Ta2Mo3Co3 (Amm2)

This crystal was derived from Nb2Mo3Co3 (Amm2; itself made from NbCo3 by substitution) by replacing Nb by Ta.

Method
We optimised the atoms and lattice with plane-wave PBE in VASP, keeping the symmetry. For comparison we relaxed it with the machine-learned potential PET-OMat-S.

Computing times, on virtual CPUs of a shared server
Method | k-points | One run
PBE (VASP) | 8×8×8 | not given
r2SCAN (Quantum ESPRESSO) | 8×8×8 | 15 min on 16 CPUs
PET-OMat-S | n/a | under 1 s on 1 CPU
One run is the wall time to compute the 8-atom cell from scratch, at fixed geometry with those k-points, plus any analysis of its bands, orbitals and charges, which differs between methods.

A machine-learned potential finds that this structure, once disturbed, distorts and gains at least 90 meV per atom. The density of states is a broadened average over interpolated bands, and can be 20% or more from the value at the Fermi level itself. The properties listed below are for a state with no moment on Co.

Structure
The crystal is orthorhombic (Amm2). Its primitive cell in extended XYZ format, in Å:
8
Lattice="4.3836 0 0 0 2.6085 5.0909 0 -2.6085 5.0909" pbc="T T T"
Co 0 0 8.533
Co 2.192 -1.304 4.303
Co 2.192 1.304 4.303
Ta 2.192 0 7.173
Ta 0 0 3.251
Mo 0 -1.275 5.728
Mo 2.192 0 1.708
Mo 0 1.275 5.728

Stability
At 0 K, PET-OMat-S finds it unstable, with imaginary vibration at the zone centre (down to 63i cm⁻¹). In PBE it is unstable against its elements.

Properties
Method | Formation energy (eV/atom) | Volume per atom (Å³) | Density of states at E_F (states/eV per atom)
PBE | 0.152 | 14.55 | 1.27
PET-OMat-S | 0.134 | 14.53 | n/a

It has no band gap in PBE, and the states at the Fermi level are mainly Co d and Mo d.